Relaxed structures: NiAl4

One point defect at a time was put into NiAl4: Ni-on-Al antisite (13-fold site); Ni vacancy. The perfect cell has 45 atoms. Its lattice was held, and the atoms relaxed.

NiAl4 (I4/mmm), relaxed in r2SCAN:
{"group": "I4/mmm", "cell": {"a": 2.763, "c": 18.779}, "sites": [["Al", "4e", 0, 0, 0.0823], ["Al", "4e", 0, 0, 0.3062], ["Ni", "2b", 0, 0, 0.5]]}

NiAl4 (I4/mmm), relaxed in PBEsol:
{"group": "I4/mmm", "cell": {"a": 2.77, "c": 18.832}, "sites": [["Al", "4e", 0, 0, 0.0816], ["Al", "4e", 0, 0, 0.3065], ["Ni", "2b", 0, 0, 0.5]]}

NiAl4 (I4/mmm), relaxed in r2SCAN+rVV10:
{"group": "I4/mmm", "cell": {"a": 2.759, "c": 18.752}, "sites": [["Al", "4e", 0, 0, 0.0824], ["Al", "4e", 0, 0, 0.3062], ["Ni", "2b", 0, 0, 0.5]]}

A neutral Ni-on-Al antisite (13-fold site) in NiAl4 (I4/mmm), 45-atom cell, relaxed in r2SCAN:
{"group": "I4mm", "cell": {"a": 8.289, "c": 18.779}, "sites": [["Al", "2a", 0, 0, 0.3573], ["Al", "2a", 0, 0, 0.7486], ["Al", "2a", 0, 0, 0.9735], ["Al", "8c", 0.1641, 0.1641, 0.475], ["Al", "8c", 0.1667, 0.1667, 0.8609], ["Al", "8c", 0.1669, 0.1669, 0.0855], ["Al", "8c", 0.1679, 0.1679, 0.2472], ["Al", "8d", 0, 0.322, 0.5849], ["Al", "8d", 0, 0.3324, 0.3616], ["Al", "8d", 0, 0.3333, 0.7488], ["Al", "8d", 0, 0.3343, 0.9756], ["Ni", "2a", 0, 0, 0.167], ["Ni", "2a", 0, 0, 0.5643], ["Ni", "8c", 0.1648, 0.1648, 0.6675], ["Ni", "8d", 0, 0.3363, 0.1654]]}

A neutral Ni-on-Al antisite (13-fold site) in NiAl4 (I4/mmm), 45-atom cell, relaxed in PBEsol:
{"group": "I4mm", "cell": {"a": 8.31, "c": 18.832}, "sites": [["Al", "2a", 0, 0, 0.3569], ["Al", "2a", 0, 0, 0.7477], ["Al", "2a", 0, 0, 0.9734], ["Al", "8c", 0.1639, 0.1639, 0.4754], ["Al", "8c", 0.1669, 0.1669, 0.8605], ["Al", "8c", 0.167, 0.167, 0.0863], ["Al", "8c", 0.1678, 0.1678, 0.2464], ["Al", "8d", 0, 0.3211, 0.5856], ["Al", "8d", 0, 0.3322, 0.3615], ["Al", "8d", 0, 0.3335, 0.7481], ["Al", "8d", 0, 0.3343, 0.976], ["Ni", "2a", 0, 0, 0.1669], ["Ni", "2a", 0, 0, 0.565], ["Ni", "8c", 0.1647, 0.1647, 0.6675], ["Ni", "8d", 0, 0.3368, 0.1652]]}

A neutral Ni-on-Al antisite (13-fold site) in NiAl4 (I4/mmm), 45-atom cell, relaxed in r2SCAN+rVV10:
{"group": "I4mm", "cell": {"a": 8.276, "c": 18.752}, "sites": [["Al", "2a", 0, 0, 0.3573], ["Al", "2a", 0, 0, 0.7486], ["Al", "2a", 0, 0, 0.9735], ["Al", "8c", 0.1641, 0.1641, 0.4751], ["Al", "8c", 0.1667, 0.1667, 0.8609], ["Al", "8c", 0.1669, 0.1669, 0.0855], ["Al", "8c", 0.1679, 0.1679, 0.2473], ["Al", "8d", 0, 0.3222, 0.5849], ["Al", "8d", 0, 0.3324, 0.3615], ["Al", "8d", 0, 0.3333, 0.7488], ["Al", "8d", 0, 0.3343, 0.9756], ["Ni", "2a", 0, 0, 0.167], ["Ni", "2a", 0, 0, 0.5646], ["Ni", "8c", 0.1647, 0.1647, 0.6673], ["Ni", "8d", 0, 0.3363, 0.1654]]}

A neutral Ni vacancy in NiAl4 (I4/mmm), 45-atom cell, relaxed in r2SCAN:
{"group": "I4/mmm", "cell": {"a": 8.289, "c": 18.779}, "sites": [["Al", "4e", 0, 0, 0.1898], ["Al", "4e", 0, 0, 0.4174], ["Al", "16m", 0.1642, 0.1642, 0.0788], ["Al", "16m", 0.1672, 0.1672, 0.3062], ["Al", "16n", 0, 0.3327, 0.1939], ["Al", "16n", 0, 0.3334, 0.417], ["Ni", "8h", 0.1668, 0.1668, 0.5], ["Ni", "8i", 0, 0.3391, 0]]}

A neutral Ni vacancy in NiAl4 (I4/mmm), 45-atom cell, relaxed in PBEsol:
{"group": "I4/mmm", "cell": {"a": 8.31, "c": 18.832}, "sites": [["Al", "4e", 0, 0, 0.1892], ["Al", "4e", 0, 0, 0.4181], ["Al", "16m", 0.1637, 0.1637, 0.0778], ["Al", "16m", 0.1672, 0.1672, 0.3065], ["Al", "16n", 0, 0.3326, 0.1937], ["Al", "16n", 0, 0.3333, 0.4176], ["Ni", "8h", 0.1667, 0.1667, 0.5], ["Ni", "8i", 0, 0.3397, 0]]}

A neutral Ni vacancy in NiAl4 (I4/mmm), 45-atom cell, relaxed in r2SCAN+rVV10:
{"group": "I4/mmm", "cell": {"a": 8.276, "c": 18.752}, "sites": [["Al", "4e", 0, 0, 0.1898], ["Al", "4e", 0, 0, 0.4174], ["Al", "16m", 0.1641, 0.1641, 0.0787], ["Al", "16m", 0.1672, 0.1672, 0.3063], ["Al", "16n", 0, 0.3327, 0.1939], ["Al", "16n", 0, 0.3334, 0.417], ["Ni", "8h", 0.1668, 0.1668, 0.5], ["Ni", "8i", 0, 0.3392, 0]]}
